Relaxed structures: Cu2ZnSnS4

The amount of Mn in Cu2ZnSnS4 was varied, by putting it in place of one Cu atom in cells of 32 and 16 atoms. In each cell the atoms and the lattice relaxed.

Mn substituting for Cu in Cu2ZnSnS4 (I-42m), 12.5% Mn, spin-polarized, relaxed in r2SCAN (VASP):
{"group": "I-4", "cell": {"a": 7.707, "c": 21.805}, "sites": [["Cu", "2a", 0, 0, 0], ["Cu", "2b", 0, 0, 0.5], ["Cu", "2d", 0, 0.5, 0.75], ["Cu", "4e", 0, 0, 0.2524], ["Cu", "4f", 0, 0.5, 0.0007], ["Mn", "2c", 0, 0.5, 0.25], ["S", "8g", 0.0097, 0.2413, 0.1891], ["S", "8g", 0.0111, 0.2514, 0.6916], ["S", "8g", 0.0113, 0.7494, 0.9429], ["S", "8g", 0.0113, 0.7503, 0.442], ["Sn", "8g", 0.2442, 0.7489, 0.6228], ["Zn", "8g", 0.2454, 0.2509, 0.6235]]}

Mn substituting for Cu in Cu2ZnSnS4 (I-42m), 12.5% Mn, spin-polarized, relaxed in PBEsol (Quantum ESPRESSO):
{"group": "I-4", "cell": {"a": 7.654, "c": 21.567}, "sites": [["Cu", "2a", 0, 0, 0], ["Cu", "2b", 0, 0, 0.5], ["Cu", "2d", 0, 0.5, 0.75], ["Cu", "4e", 0, 0, 0.252], ["Cu", "4f", 0, 0.5, 0.0003], ["Mn", "2c", 0, 0.5, 0.25], ["S", "8g", 0.0115, 0.2436, 0.191], ["S", "8g", 0.0119, 0.2512, 0.6926], ["S", "8g", 0.0121, 0.7501, 0.443], ["S", "8g", 0.0133, 0.7497, 0.9436], ["Sn", "8g", 0.2457, 0.7487, 0.6232], ["Zn", "8g", 0.246, 0.2498, 0.6239]]}

Mn substituting for Cu in Cu2ZnSnS4 (I-42m), 25% Mn, spin-polarized, relaxed in r2SCAN (VASP):
16
Lattice="2.7354 2.7371 -5.483 -2.7354 -2.7371 -5.483 -5.5009 5.5043 0" pbc="T T T"
S -1.288 1.272 -9.482
S -4.242 4.154 -9.539
Cu -2.743 0.008 -8.212
Cu -5.493 2.76 -8.169
Mn -2.758 5.497 -8.221
S -1.447 -1.437 -6.966
S -4.039 1.452 -6.966
S 1.39 1.486 -6.925
S -1.405 4.003 -6.925
Zn -2.727 -2.702 -5.487
Sn -5.419 -0.005 -5.47
Sn -0.067 0.02 -5.47
Zn -2.759 2.717 -5.487
S -4.01 4.103 -4.056
S -1.462 1.48 -3.999
Cu -2.743 0.008 -2.804

Mn substituting for Cu in Cu2ZnSnS4 (I-42m), 25% Mn, spin-polarized, relaxed in PBEsol (Quantum ESPRESSO):
16
Lattice="2.7144 2.7116 -5.422 -2.7144 -2.7116 -5.422 -5.4471 5.4416 0" pbc="T T T"
S -1.279 1.259 -9.359
S -4.195 4.124 -9.396
Cu -2.719 0.005 -8.119
Cu -5.442 2.725 -8.083
S -1.433 -1.421 -6.898
S -4.005 1.43 -6.898
S 1.408 1.47 -6.888
S -1.418 3.962 -6.888
Zn -2.705 -2.677 -5.426
Sn -5.397 -0.014 -5.413
Sn -0.041 0.023 -5.413
Zn -2.733 2.686 -5.426
S -3.976 4.039 -3.974
S -1.445 1.462 -3.937
Cu -2.719 0.005 -2.763
Mn -5.442 2.725 -2.716
